Relaxed structures: Zr3S3Se2Te

Biaxial strain was applied to Zr3S3Se2Te in the (001) plane. Positive strain is tensile. Indices refer to the conventional cell of the ordered crystal (Cm). The atoms and the rest of the lattice relaxed, so that the only stress is the imposed one.

Zr3S3Se2Te (Cm), relaxed in rVV10:
{"group": "Cm", "cell": {"a": 19.667, "b": 3.786, "c": 6.25, "beta": 92.63}, "sites": [["S", "2a", 0.1058, 0, 0.7724], ["S", "2a", 0.2257, 0, 0.2189], ["S", "2a", 0.4436, 0, 0.7774], ["Se", "2a", 0.0598, 0.5, 0.2681], ["Se", "2a", 0.392, 0.5, 0.2621], ["Te", "2a", 0.2729, 0.5, 0.6947], ["Zr", "2a", 0.0009, 0, 0.9983], ["Zr", "2a", 0.1642, 0.5, 0.003], ["Zr", "2a", 0.3351, 0, 0.0053]]}

Zr3S3Se2Te (Cm), relaxed in r2SCAN+D3(BJ)-ATM:
{"group": "Cm", "cell": {"a": 19.52, "b": 3.765, "c": 6.297, "beta": 92.65}, "sites": [["S", "2a", 0.1057, 0, 0.7788], ["S", "2a", 0.2258, 0, 0.2141], ["S", "2a", 0.4439, 0, 0.7836], ["Se", "2a", 0.06, 0.5, 0.261], ["Se", "2a", 0.3915, 0.5, 0.254], ["Te", "2a", 0.273, 0.5, 0.7013], ["Zr", "2a", 0.0008, 0, 0.0014], ["Zr", "2a", 0.1645, 0.5, 0.0022], ["Zr", "2a", 0.3349, 0, 0.0036]]}

Zr3S3Se2Te (Cm), -1.5% biaxial strain in the (001) plane, relaxed in rVV10:
{"group": "Cm", "cell": {"a": 19.372, "b": 3.729, "c": 6.311, "beta": 92.72}, "sites": [["S", "2a", 0.1055, 0, 0.7703], ["S", "2a", 0.2259, 0, 0.2208], ["S", "2a", 0.4434, 0, 0.7755], ["Se", "2a", 0.0604, 0.5, 0.2699], ["Se", "2a", 0.3921, 0.5, 0.2643], ["Te", "2a", 0.2726, 0.5, 0.6921], ["Zr", "2a", 0.0008, 0, 0.9996], ["Zr", "2a", 0.1641, 0.5, 0.0024], ["Zr", "2a", 0.3352, 0, 0.0051]]}

Zr3S3Se2Te (Cm), -1.5% biaxial strain in the (001) plane, relaxed in r2SCAN+D3(BJ)-ATM:
{"group": "Cm", "cell": {"a": 19.228, "b": 3.709, "c": 6.345, "beta": 92.71}, "sites": [["S", "2a", 0.1053, 0, 0.7762], ["S", "2a", 0.2259, 0, 0.2166], ["S", "2a", 0.4438, 0, 0.7816], ["Se", "2a", 0.0605, 0.5, 0.2632], ["Se", "2a", 0.3914, 0.5, 0.2564], ["Te", "2a", 0.2728, 0.5, 0.6988], ["Zr", "2a", 0.0008, 0, 0.0029], ["Zr", "2a", 0.1645, 0.5, 0.0012], ["Zr", "2a", 0.3349, 0, 0.0032]]}

Zr3S3Se2Te (Cm), -0.75% biaxial strain in the (001) plane, relaxed in r2SCAN+D3(BJ):
{"group": "Cm", "cell": {"a": 19.349, "b": 3.733, "c": 6.273, "beta": 92.61}, "sites": [["S", "2a", 0.1056, 0, 0.7754], ["S", "2a", 0.2257, 0, 0.2172], ["S", "2a", 0.4439, 0, 0.7804], ["Se", "2a", 0.0601, 0.5, 0.264], ["Se", "2a", 0.3915, 0.5, 0.2573], ["Te", "2a", 0.273, 0.5, 0.6986], ["Zr", "2a", 0.0008, 0, 0.0019], ["Zr", "2a", 0.1645, 0.5, 0.0016], ["Zr", "2a", 0.3349, 0, 0.0036]]}

Zr3S3Se2Te (Cm), -0.75% biaxial strain in the (001) plane, relaxed in rVV10:
{"group": "Cm", "cell": {"a": 19.519, "b": 3.758, "c": 6.28, "beta": 92.67}, "sites": [["S", "2a", 0.0565, 0.5, 0.2236], ["S", "2a", 0.2742, 0.5, 0.7801], ["S", "2a", 0.3944, 0.5, 0.2287], ["Se", "2a", 0.108, 0, 0.7368], ["Se", "2a", 0.4399, 0, 0.731], ["Te", "2a", 0.2272, 0, 0.3066], ["Zr", "2a", 0.1649, 0.5, 0.9948], ["Zr", "2a", 0.3359, 0, 0.9973], ["Zr", "2a", 0.4991, 0.5, 0.0011]]}

Zr3S3Se2Te (Cm), -0.75% biaxial strain in the (001) plane, relaxed in r2SCAN+D3(BJ)-ATM:
{"group": "Cm", "cell": {"a": 19.374, "b": 3.737, "c": 6.32, "beta": 92.66}, "sites": [["S", "2a", 0.1055, 0, 0.7775], ["S", "2a", 0.2258, 0, 0.2154], ["S", "2a", 0.4439, 0, 0.7826], ["Se", "2a", 0.0602, 0.5, 0.2621], ["Se", "2a", 0.3914, 0.5, 0.2552], ["Te", "2a", 0.2729, 0.5, 0.7], ["Zr", "2a", 0.0008, 0, 0.0022], ["Zr", "2a", 0.1645, 0.5, 0.0016], ["Zr", "2a", 0.3349, 0, 0.0033]]}

Zr3S3Se2Te (Cm), +0.75% biaxial strain in the (001) plane, relaxed in r2SCAN+D3(BJ):
{"group": "Cm", "cell": {"a": 19.64, "b": 3.79, "c": 6.227, "beta": 92.56}, "sites": [["S", "2a", 0.106, 0, 0.778], ["S", "2a", 0.2256, 0, 0.2147], ["S", "2a", 0.444, 0, 0.7825], ["Se", "2a", 0.0596, 0.5, 0.2616], ["Se", "2a", 0.3915, 0.5, 0.2549], ["Te", "2a", 0.2732, 0.5, 0.701], ["Zr", "2a", 0.0008, 0, 0], ["Zr", "2a", 0.1643, 0.5, 0.003], ["Zr", "2a", 0.335, 0, 0.0042]]}

Zr3S3Se2Te (Cm), +0.75% biaxial strain in the (001) plane, relaxed in rVV10:
{"group": "Cm", "cell": {"a": 19.814, "b": 3.814, "c": 6.22, "beta": 92.6}, "sites": [["S", "2a", 0.1059, 0, 0.7735], ["S", "2a", 0.2256, 0, 0.2178], ["S", "2a", 0.4437, 0, 0.7784], ["Se", "2a", 0.0596, 0.5, 0.2671], ["Se", "2a", 0.3919, 0.5, 0.261], ["Te", "2a", 0.273, 0.5, 0.6959], ["Zr", "2a", 0.001, 0, 0.9975], ["Zr", "2a", 0.1642, 0.5, 0.0035], ["Zr", "2a", 0.3351, 0, 0.0054]]}

Zr3S3Se2Te (Cm), +0.75% biaxial strain in the (001) plane, relaxed in r2SCAN+D3(BJ)-ATM:
{"group": "Cm", "cell": {"a": 19.666, "b": 3.793, "c": 6.273, "beta": 92.58}, "sites": [["S", "2a", 0.1059, 0, 0.78], ["S", "2a", 0.2257, 0, 0.213], ["S", "2a", 0.444, 0, 0.7846], ["Se", "2a", 0.0597, 0.5, 0.2598], ["Se", "2a", 0.3914, 0.5, 0.2529], ["Te", "2a", 0.2732, 0.5, 0.7025], ["Zr", "2a", 0.0008, 0, 0.0004], ["Zr", "2a", 0.1644, 0.5, 0.003], ["Zr", "2a", 0.3349, 0, 0.0039]]}

Zr3S3Se2Te (Cm), +1.5% biaxial strain in the (001) plane, relaxed in r2SCAN+D3(BJ):
{"group": "Cm", "cell": {"a": 19.787, "b": 3.818, "c": 6.204, "beta": 92.57}, "sites": [["S", "2a", 0.106, 0, 0.7793], ["S", "2a", 0.2256, 0, 0.2134], ["S", "2a", 0.4439, 0, 0.7836], ["Se", "2a", 0.0594, 0.5, 0.2605], ["Se", "2a", 0.3916, 0.5, 0.2538], ["Te", "2a", 0.2733, 0.5, 0.7022], ["Zr", "2a", 0.0009, 0, 0.9991], ["Zr", "2a", 0.1643, 0.5, 0.0037], ["Zr", "2a", 0.335, 0, 0.0046]]}

Zr3S3Se2Te (Cm), +1.5% biaxial strain in the (001) plane, relaxed in rVV10:
{"group": "Cm", "cell": {"a": 19.961, "b": 3.843, "c": 6.192, "beta": 92.62}, "sites": [["S", "2a", 0.106, 0, 0.7746], ["S", "2a", 0.2256, 0, 0.2165], ["S", "2a", 0.4437, 0, 0.7794], ["Se", "2a", 0.0594, 0.5, 0.2662], ["Se", "2a", 0.392, 0.5, 0.2599], ["Te", "2a", 0.2731, 0.5, 0.697], ["Zr", "2a", 0.0011, 0, 0.9966], ["Zr", "2a", 0.1641, 0.5, 0.0041], ["Zr", "2a", 0.3351, 0, 0.0057]]}

Zr3S3Se2Te (Cm), +1.5% biaxial strain in the (001) plane, relaxed in r2SCAN+D3(BJ)-ATM:
{"group": "Cm", "cell": {"a": 19.813, "b": 3.822, "c": 6.249, "beta": 92.59}, "sites": [["S", "2a", 0.106, 0, 0.7813], ["S", "2a", 0.2257, 0, 0.2117], ["S", "2a", 0.444, 0, 0.7856], ["Se", "2a", 0.0595, 0.5, 0.2587], ["Se", "2a", 0.3915, 0.5, 0.2517], ["Te", "2a", 0.2732, 0.5, 0.7036], ["Zr", "2a", 0.0009, 0, 0.9995], ["Zr", "2a", 0.1643, 0.5, 0.0036], ["Zr", "2a", 0.335, 0, 0.0043]]}

Zr3S3Se2Te (Cm), +1.5% biaxial strain in the (001) plane, other dimensions held, relaxed in r2SCAN+D3(BJ):
{"group": "Cm", "cell": {"a": 19.787, "b": 3.818, "c": 6.25, "beta": 92.61}, "sites": [["S", "2a", 0.1059, 0, 0.781], ["S", "2a", 0.2257, 0, 0.2119], ["S", "2a", 0.444, 0, 0.7853], ["Se", "2a", 0.0596, 0.5, 0.259], ["Se", "2a", 0.3915, 0.5, 0.252], ["Te", "2a", 0.2732, 0.5, 0.7034], ["Zr", "2a", 0.0009, 0, 0.9996], ["Zr", "2a", 0.1643, 0.5, 0.0035], ["Zr", "2a", 0.335, 0, 0.0042]]}

Zr3S3Se2Te (Cm), +1.5% biaxial strain in the (001) plane, other dimensions held, relaxed in rVV10:
{"group": "Cm", "cell": {"a": 19.962, "b": 3.843, "c": 6.25, "beta": 92.67}, "sites": [["S", "2a", 0.1058, 0, 0.7768], ["S", "2a", 0.2257, 0, 0.2147], ["S", "2a", 0.4437, 0, 0.7817], ["Se", "2a", 0.0596, 0.5, 0.2643], ["Se", "2a", 0.3919, 0.5, 0.2577], ["Te", "2a", 0.273, 0.5, 0.6984], ["Zr", "2a", 0.001, 0, 0.9972], ["Zr", "2a", 0.1642, 0.5, 0.0039], ["Zr", "2a", 0.3351, 0, 0.0053]]}

Zr3S3Se2Te (Cm), +1.5% biaxial strain in the (001) plane, other dimensions held, relaxed in r2SCAN+D3(BJ)-ATM:
{"group": "Cm", "cell": {"a": 19.813, "b": 3.822, "c": 6.298, "beta": 92.67}, "sites": [["S", "2a", 0.1058, 0, 0.7831], ["S", "2a", 0.2258, 0, 0.2101], ["S", "2a", 0.4439, 0, 0.7875], ["Se", "2a", 0.0597, 0.5, 0.2571], ["Se", "2a", 0.3914, 0.5, 0.2498], ["Te", "2a", 0.2731, 0.5, 0.705], ["Zr", "2a", 0.0009, 0, 0], ["Zr", "2a", 0.1644, 0.5, 0.0035], ["Zr", "2a", 0.335, 0, 0.0039]]}
